Relaxed structures: GeSnO2

In GeSnO2, every Ge atom was replaced by Mg, Cu or Zn. Each began in the structure of GeSnO2, and the atoms and the lattice relaxed within its symmetry.

CuSnO2 (P4mm), relaxed in rev-vdW-DF2 (VASP):
{"group": "P4mm", "cell": {"a": 3.824, "c": 4.399}, "sites": [["Cu", "1a", 0, 0, 0.1298], ["O", "2c", 0, 0.5, 0.0484], ["Sn", "1b", 0.5, 0.5, 0.7735]]}
